Computed properties of PuSe (Pm-3m)

PuSe was derived from PuTe (Pm-3m) by replacing Te by Se.

The geometry is from PBEsol (our DFT code, 420 eV cutoff) under symmetry constraints. Values from the hybrid HSE06 (our DFT code) follow a separate relaxation.

Computing times, on virtual CPUs of a shared AMD EPYC server
Method | k-points | One run
PBEsol (our DFT code) | 10×10×10 | 13 s on 1 CPU
mBEEF (VASP) | 10×10×10 | not given
r2SCAN (VASP) | 10×10×10 | not given
HSE06 (our DFT code) | 8×8×8 | 78 s on 4 CPUs
One run is the wall time to compute the 2-atom cell from scratch, at fixed geometry with those k-points, plus any analysis of its bands, orbitals and charges, which differs between methods.

In compounds of U, Np and Pu the orbital moment opposes the spin and is usually the larger, so a spin moment doesn't compare with a measured moment. Several 5f metals to which DFT gives moments, such as δ-Pu and UAl2, really have no magnetic order. Spin-orbit coupling is strong in a 5f shell, and a method leaves it out unless its name or settings say otherwise. Energies that count from Pu use its fcc form with parallel spins, and not the stable α phase. PBEsol: Without a Hubbard U, the 5f levels lie too near the Fermi level, and PBEsol's volumes for magnetic 5f compounds are typically 4 to 5% below the measured ones. HSE06: A partly filled 5f shell can settle in one of several states, which need not be the lowest, nor the same in every cell. HSE06 tends to make a metal's bands too wide and its moments too large, so a GGA is often nearer to measurement. Bulk PuSe was computed with parallel spins. At its relaxed geometry under PBEsol, the lower of two antiparallel starts ends about 135 meV per magnetic atom higher, and no other order was tried.

The crystal is cubic (Pm-3m). Its primitive cell in JSON:
{"lattice_angstrom": [[3.5158, 0.0, 0.0], [0.0, 3.5158, 0.0], [0.0, 0.0, 3.5158]], "species": ["Se", "Pu"], "fractional": [[0.5, 0.5, 0.5], [0.0, 0.0, 0.0]]}

At 0 K, PBEsol finds no imaginary vibration at the zone centre, though the machine-learned potential SevenNet-l3i5 finds it unstable, with imaginary vibration in a supercell of 16 atoms (down to 37i cm⁻¹).

Property | Method and value
Formation energy (eV/atom) | PBEsol gives −1.539
Spin moment per atom (μB) | PBEsol gives 2.97, HSE06 gives 3.00
Volume per atom (Å³) | PBEsol gives 21.73, HSE06 gives 23.63
Bulk modulus (GPa) | PBEsol gives 83

It has no band gap in PBEsol, and the states at the Fermi level are mainly Pu f. It has none in HSE06 either. The machine-learned potential SevenNet-l3i5 disagrees on the bulk modulus, giving 59 GPa.

A sample of this composition has been made, with a cell that fits Fm-3m (quoted by Lander et al., 1995).